Relaxed structures: Ga3Sn

In Ga3Sn, every Ga atom was replaced by Si, Ge or In. Each began in the structure of Ga3Sn, and the atoms and the lattice relaxed within its symmetry.

Si3Sn (Cm), unstable to distortion according to a learned potential, relaxed in PBEsol:
{"group": "Cm", "cell": {"a": 7.807, "b": 5.19, "c": 3.88, "beta": 97.42}, "sites": [["Si", "2a", 0.1284, 0, 0.1489], ["Si", "2a", 0.1525, 0.5, 0.2952], ["Si", "2a", 0.341, 0.5, 0.8525], ["Sn", "2a", 0.3782, 0, 0.7034]]}

Ge3Sn (Cmmm), unstable to distortion according to a learned potential, relaxed in PBEsol:
{"group": "Cmmm", "cell": {"a": 5.521, "b": 8.109, "c": 3.777}, "sites": [["Ge", "2d", 0, 0, 0.5], ["Ge", "4i", 0, 0.2272, 0], ["Sn", "2c", 0, 0.5, 0.5]]}

Si3Sn (Cm), held on the lattice of Ga3Sn, relaxed in PBEsol:
{"group": "Cm", "cell": {"a": 7.61, "b": 5.102, "c": 4.477, "beta": 91.12}, "sites": [["Si", "2a", 0.1275, 0, 0.1562], ["Si", "2a", 0.1684, 0.5, 0.3186], ["Si", "2a", 0.3425, 0.5, 0.8645], ["Sn", "2a", 0.3616, 0, 0.6607]]}
